Relaxed structures: Sr2ScSbO6

In Sr2ScSbO6, a fraction x of the Sr atoms was replaced by Ba. Every composition used one cell of 10 atoms with 2 of these sites, and the atoms and the lattice relaxed.

Sr2ScSbO6 (C2/m), relaxed in GAM (VASP):
{"group": "C2/m", "cell": {"a": 9.94, "b": 5.748, "c": 5.774, "beta": 125.39}, "sites": [["O", "4i", 0.2418, 0.5, 0.8034], ["O", "8j", 0.0328, 0.2568, 0.2913], ["Sb", "2d", 0, 0.5, 0.5], ["Sc", "2a", 0, 0, 0], ["Sr", "4i", 0.2495, 0, 0.7445]]}

Sr2ScSbO6 (C2/m), relaxed in PBE0-1/3 (our DFT code):
{"group": "C2/m", "cell": {"a": 9.787, "b": 5.659, "c": 5.687, "beta": 125.4}, "sites": [["O", "4i", 0.2425, 0.5, 0.8026], ["O", "8j", 0.0319, 0.2562, 0.2899], ["Sb", "2d", 0, 0.5, 0.5], ["Sc", "2a", 0, 0, 0], ["Sr", "4i", 0.2494, 0, 0.7447]]}

BaSrScSbO6 (Cm), relaxed in PBEsol (our DFT code):
{"group": "Cm", "cell": {"a": 9.926, "b": 5.736, "c": 5.75, "beta": 125.35}, "sites": [["Ba", "2a", 0.2499, 0, 0.7498], ["O", "2a", 0.2441, 0.5, 0.7925], ["O", "2a", 0.2554, 0, 0.2245], ["O", "4b", 0.0207, 0.2602, 0.2713], ["O", "4b", 0.4793, 0.2502, 0.7178], ["Sb", "2a", 0.0002, 0.5, 0.5002], ["Sc", "2a", 0.0001, 0, 0.0004], ["Sr", "2a", 0.2503, 0.5, 0.2544]]}

BaSrScSbO6 (Cm), relaxed in GAM (VASP):
{"group": "Cm", "cell": {"a": 10.075, "b": 5.821, "c": 5.827, "beta": 125.31}, "sites": [["Ba", "2a", 0.25, 0, 0.7501], ["O", "2a", 0.2418, 0.5, 0.7797], ["O", "2a", 0.2577, 0, 0.2334], ["O", "4b", 0.016, 0.2614, 0.27], ["O", "4b", 0.4839, 0.2464, 0.7216], ["Sb", "2a", 0.0001, 0.5, 0.5001], ["Sc", "2a", 0.0001, 0, 0.0004], ["Sr", "2a", 0.2505, 0.5, 0.253]]}

BaSrScSbO6 (Cm), relaxed in PBE0-1/3 (our DFT code):
{"group": "Cm", "cell": {"a": 9.915, "b": 5.727, "c": 5.733, "beta": 125.31}, "sites": [["Ba", "2a", 0.25, 0, 0.75], ["O", "2a", 0.2426, 0.5, 0.7757], ["O", "2a", 0.2571, 0, 0.2363], ["O", "4b", 0.0138, 0.2604, 0.2677], ["O", "4b", 0.4862, 0.2464, 0.7252], ["Sb", "2a", 0.0001, 0.5, 0.5001], ["Sc", "2a", 0.0001, 0, 0.0002], ["Sr", "2a", 0.2502, 0.5, 0.2519]]}

Ba2ScSbO6 (Fm-3m), relaxed in HSE06 (our DFT code):
{"group": "Fm-3m", "cell": {"a": 8.2}, "sites": [["Ba", "8c", 0.25, 0.25, 0.25], ["O", "24e", 0, 0, 0.2573], ["Sb", "4b", 0, 0, 0.5], ["Sc", "4a", 0, 0, 0]]}

Ba2ScSbO6 (Fm-3m), relaxed in GAM (VASP):
{"group": "Fm-3m", "cell": {"a": 8.314}, "sites": [["Ba", "8c", 0.25, 0.25, 0.25], ["O", "24e", 0, 0, 0.2582], ["Sb", "4b", 0, 0, 0.5], ["Sc", "4a", 0, 0, 0]]}

Ba2ScSbO6 (Fm-3m), relaxed in PBE0-1/3 (our DFT code):
{"group": "Fm-3m", "cell": {"a": 8.173}, "sites": [["Ba", "8c", 0.25, 0.25, 0.25], ["O", "24e", 0, 0, 0.2576], ["Sb", "4b", 0, 0, 0.5], ["Sc", "4a", 0, 0, 0]]}
